Relaxed structures: ZrTaMo2S8

In ZrTaMo2S8, one Mo atom in 4 (site 1 of 2) was replaced by W or Bi. All runs used one cell of 24 atoms, in which the atoms and the lattice relaxed.

ZrTaMo2S8 (Pmm2), relaxed in r2SCAN+D3(BJ) (our DFT code):
{"group": "Pmm2", "cell": {"a": 3.295, "b": 12.216, "c": 5.759}, "sites": [["Mo", "1b", 0, 0.5, 0.6627], ["Mo", "1c", 0.5, 0, 0.8342], ["S", "2g", 0, 0.1236, 0.6692], ["S", "2g", 0, 0.3673, 0.3476], ["S", "2h", 0.5, 0.1259, 0.1618], ["S", "2h", 0.5, 0.375, 0.818], ["Ta", "1a", 0, 0, 0.3284], ["Zr", "1d", 0.5, 0.5, 0.1814]]}

ZrTaMo2S8 (Pmm2), relaxed in rVV10 (our DFT code):
{"group": "Pmm2", "cell": {"a": 3.339, "b": 12.259, "c": 5.836}, "sites": [["Mo", "1b", 0, 0.5, 0.666], ["Mo", "1c", 0.5, 0, 0.8336], ["S", "2g", 0, 0.1252, 0.6689], ["S", "2g", 0, 0.3668, 0.3476], ["S", "2h", 0.5, 0.1273, 0.1617], ["S", "2h", 0.5, 0.3732, 0.8182], ["Ta", "1a", 0, 0, 0.3291], ["Zr", "1d", 0.5, 0.5, 0.1784]]}

ZrTaMo2S8 (Pmm2), relaxed in BEEF-vdW (VASP):
{"group": "Pmm2", "cell": {"a": 3.32, "b": 13.038, "c": 5.803}, "sites": [["Mo", "1b", 0, 0.5, 0.6679], ["Mo", "1c", 0.5, 0, 0.8314], ["S", "2g", 0, 0.1169, 0.6668], ["S", "2g", 0, 0.3753, 0.3499], ["S", "2h", 0.5, 0.1189, 0.1597], ["S", "2h", 0.5, 0.3817, 0.8199], ["Ta", "1a", 0, 0, 0.3268], ["Zr", "1d", 0.5, 0.5, 0.1814]]}

ZrTaMo2S8 (Pmm2), relaxed in HSE06+D3(BJ) (our DFT code):
{"group": "Pmm2", "cell": {"a": 3.24, "b": 11.81, "c": 5.675}, "sites": [["Mo", "1b", 0, 0.5, 0.6604], ["Mo", "1c", 0.5, 0, 0.8337], ["S", "2g", 0, 0.1275, 0.6697], ["S", "2g", 0, 0.3623, 0.3489], ["S", "2h", 0.5, 0.1304, 0.1595], ["S", "2h", 0.5, 0.3715, 0.8193], ["Ta", "1a", 0, 0, 0.3259], ["Zr", "1d", 0.5, 0.5, 0.1852]]}

W substituting for Mo (site 1 of 2) in ZrTaMo2S8 (Pmm2), 1 in 4, relaxed in r2SCAN+D3(BJ) (our DFT code):
{"group": "Amm2", "cell": {"a": 12.23, "b": 6.586, "c": 11.523}, "sites": [["Mo", "2b", 0.5, 0, 0.6706], ["Mo", "4d", 0, 0.25, 0.5833], ["S", "4c", 0.1235, 0, 0.1658], ["S", "4c", 0.1235, 0, 0.6658], ["S", "4c", 0.3661, 0, 0.8267], ["S", "4c", 0.3676, 0, 0.3249], ["S", "8f", 0.1257, 0.25, 0.4195], ["S", "8f", 0.3755, 0.2495, 0.0902], ["Ta", "2a", 0, 0, 0.3361], ["Ta", "2a", 0, 0, 0.8361], ["W", "2b", 0.5, 0, 0.1695], ["Zr", "4e", 0.5, 0.2482, 0.908]]}

W substituting for Mo (site 1 of 2) in ZrTaMo2S8 (Pmm2), 1 in 4, relaxed in rVV10 (our DFT code):
{"group": "Amm2", "cell": {"a": 12.284, "b": 6.673, "c": 11.67}, "sites": [["Mo", "2b", 0.5, 0, 0.6696], ["Mo", "4d", 0, 0.25, 0.5831], ["S", "4c", 0.125, 0, 0.6654], ["S", "4c", 0.125, 0, 0.1654], ["S", "4c", 0.3656, 0, 0.8273], ["S", "4c", 0.3671, 0, 0.3256], ["S", "8f", 0.127, 0.25, 0.419], ["S", "8f", 0.3738, 0.2495, 0.0907], ["Ta", "2a", 0, 0, 0.3352], ["Ta", "2a", 0, 0, 0.8352], ["W", "2b", 0.5, 0, 0.1683], ["Zr", "4e", 0.5, 0.2483, 0.9098]]}

W substituting for Mo (site 1 of 2) in ZrTaMo2S8 (Pmm2), 1 in 4, relaxed in BEEF-vdW (VASP):
{"group": "Amm2", "cell": {"a": 13.056, "b": 6.637, "c": 11.604}, "sites": [["Mo", "2b", 0.5, 0, 0.6703], ["Mo", "4d", 0, 0.25, 0.5829], ["S", "4c", 0.1167, 0, 0.6652], ["S", "4c", 0.1168, 0, 0.1652], ["S", "4c", 0.3738, 0, 0.8276], ["S", "4c", 0.3756, 0, 0.3256], ["S", "8f", 0.1187, 0.25, 0.4187], ["S", "8f", 0.3823, 0.2496, 0.091], ["Ta", "2a", 0, 0, 0.3351], ["Ta", "2a", 0, 0, 0.8351], ["W", "2b", 0.5, 0, 0.169], ["Zr", "4e", 0.5, 0.2479, 0.9093]]}

W substituting for Mo (site 1 of 2) in ZrTaMo2S8 (Pmm2), 1 in 4, relaxed in HSE06+D3(BJ) (our DFT code):
{"group": "Amm2", "cell": {"a": 11.824, "b": 6.476, "c": 11.355}, "sites": [["Mo", "2b", 0.5, 0, 0.6715], ["Mo", "4d", 0, 0.2474, 0.0837], ["S", "4c", 0.1267, 0, 0.1638], ["S", "4c", 0.1285, 0, 0.6665], ["S", "4c", 0.3617, 0, 0.8267], ["S", "4c", 0.3628, 0, 0.3244], ["S", "8f", 0.1302, 0.2496, 0.4204], ["S", "8f", 0.3717, 0.2496, 0.5897], ["Ta", "2a", 0, 0, 0.3395], ["Ta", "2a", 0, 0, 0.8334], ["W", "2b", 0.5, 0, 0.1703], ["Zr", "4e", 0.5, 0.2482, 0.9073]]}

Bi substituting for Mo (site 1 of 2) in ZrTaMo2S8 (Pmm2), 1 in 4, relaxed in r2SCAN+D3(BJ) (our DFT code):
{"group": "Amm2", "cell": {"a": 12.209, "b": 6.855, "c": 11.652}, "sites": [["Bi", "2b", 0.5, 0, 0.8369], ["Mo", "2b", 0.5, 0, 0.3319], ["Mo", "4d", 0, 0.2498, 0.4184], ["S", "4c", 0.1212, 0, 0.3366], ["S", "4c", 0.1218, 0, 0.8365], ["S", "4c", 0.362, 0, 0.6574], ["S", "4c", 0.3724, 0, 0.1721], ["S", "8f", 0.1236, 0.2497, 0.0829], ["S", "8f", 0.3682, 0.2157, 0.4149], ["Ta", "2a", 0, 0, 0.1651], ["Ta", "2a", 0, 0, 0.6658], ["Zr", "4e", 0.5, 0.2447, 0.5837]]}

Bi substituting for Mo (site 1 of 2) in ZrTaMo2S8 (Pmm2), 1 in 4, relaxed in rVV10 (our DFT code):
{"group": "Amm2", "cell": {"a": 12.251, "b": 6.943, "c": 11.833}, "sites": [["Bi", "2b", 0.5, 0, 0.836], ["Mo", "2b", 0.5, 0, 0.3328], ["Mo", "4d", 0, 0.2499, 0.4181], ["S", "4c", 0.1226, 0, 0.3361], ["S", "4c", 0.1234, 0, 0.8361], ["S", "4c", 0.3602, 0, 0.6558], ["S", "4c", 0.3715, 0, 0.1726], ["S", "8f", 0.1248, 0.2496, 0.0827], ["S", "8f", 0.3665, 0.2156, 0.416], ["Ta", "2a", 0, 0, 0.1652], ["Ta", "2a", 0, 0, 0.6659], ["Zr", "4e", 0.5, 0.2445, 0.5838]]}

Bi substituting for Mo (site 1 of 2) in ZrTaMo2S8 (Pmm2), 1 in 4, relaxed in BEEF-vdW (VASP):
{"group": "Amm2", "cell": {"a": 13.063, "b": 6.907, "c": 11.778}, "sites": [["Bi", "2b", 0.5, 0, 0.8353], ["Mo", "2b", 0.5, 0, 0.3322], ["Mo", "4d", 0, 0.2499, 0.4185], ["S", "4c", 0.1143, 0, 0.3366], ["S", "4c", 0.1146, 0, 0.8366], ["S", "4c", 0.3694, 0, 0.6554], ["S", "4c", 0.3804, 0, 0.1722], ["S", "8f", 0.1163, 0.2499, 0.0833], ["S", "8f", 0.3759, 0.2156, 0.4155], ["Ta", "2a", 0, 0, 0.1658], ["Ta", "2a", 0, 0, 0.666], ["Zr", "4e", 0.5, 0.2439, 0.5834]]}

Bi substituting for Mo (site 1 of 2) in ZrTaMo2S8 (Pmm2), 1 in 4, relaxed in HSE06+D3(BJ) (our DFT code):
{"group": "Amm2", "cell": {"a": 11.771, "b": 6.759, "c": 11.449}, "sites": [["Bi", "2b", 0.5, 0, 0.1611], ["Mo", "2b", 0.5, 0, 0.6696], ["Mo", "4d", 0, 0.2489, 0.5816], ["S", "4c", 0.1249, 0, 0.6618], ["S", "4c", 0.1268, 0, 0.1632], ["S", "4c", 0.3583, 0, 0.3409], ["S", "4c", 0.3677, 0, 0.8286], ["S", "8f", 0.1281, 0.2495, 0.9177], ["S", "8f", 0.3639, 0.2148, 0.5862], ["Ta", "2a", 0, 0, 0.3332], ["Ta", "2a", 0, 0, 0.8363], ["Zr", "4e", 0.5, 0.2453, 0.4162]]}
